Crystal record: Mn2CoPtNi4 (Pmm2)

The starting structure is that of MnNi3 (Pm-3m), with 1/6 of the Ni replaced by Co and 1/6 of the Ni replaced by Pt in one ordered arrangement.

How was it computed?
VASP relaxed the cell in PBEsol, with PBE PAW potentials (Mn_pv, Co, Ni, Pt), a 500 eV cutoff, Gaussian smearing of 0.1 eV. That geometry also served for r2SCAN (VASP). A copy was also relaxed with the machine-learned potential PET-OMat-S.

Computing times, on virtual CPUs of a shared server
Method | k-points | One run
PBEsol (VASP) | 10×10×5 | 3.5 min on 6 CPUs
r2SCAN (VASP) | 10×10×5 | 7.5 min on 8 CPUs
PET-OMat-S | n/a | under 1 s on 1 CPU
One run is the wall time to compute the 8-atom cell from scratch, at fixed geometry with those k-points, plus any analysis of its bands, orbitals and charges, which differs between methods.

The formation energy's elemental references include antiferromagnetic fcc Mn. Bulk Mn2CoPtNi4 was computed with parallel spins. At its relaxed geometry under PBEsol, one antiparallel start ends about 35 meV per magnetic atom higher, and no other order was tried.

Where are the atoms?
data_Mn2CoPtNi4
_symmetry_space_group_name_H-M 'Pmm2'
_symmetry_Int_Tables_number 25
_cell_length_a 3.551
_cell_length_b 3.56
_cell_length_c 7.173
_cell_angle_alpha 90
_cell_angle_beta 90
_cell_angle_gamma 90
loop_
_atom_site_label
_atom_site_fract_x
_atom_site_fract_y
_atom_site_fract_z
Mn1 0 0 0.9899
Mn2 0 0 0.51
Co1 0.5 0.5 0.5093
Ni1 0.5 0.5 0.9909
Ni2 0 0.5 0.749
Ni3 0.5 0 0.7487
Ni4 0 0.5 0.2511
Pt1 0.5 0 0.2513

What does the calculation predict?
Formation energy (eV/atom): PBEsol gives −0.102, PET-OMat-S gives −0.144
Spin moment per atom (μB): PBEsol gives 1.11, r2SCAN gives 1.50
Volume per atom (Å³): PBEsol gives 11.33, PET-OMat-S gives 11.90
Bulk modulus (GPa): PET-OMat-S gives 163

It has no band gap in PBEsol, and the states at the Fermi level are mainly Ni d and Mn d.

What is known of its stability?
At 0 K, PET-OMat-S finds no imaginary vibration in a supercell of 32 atoms.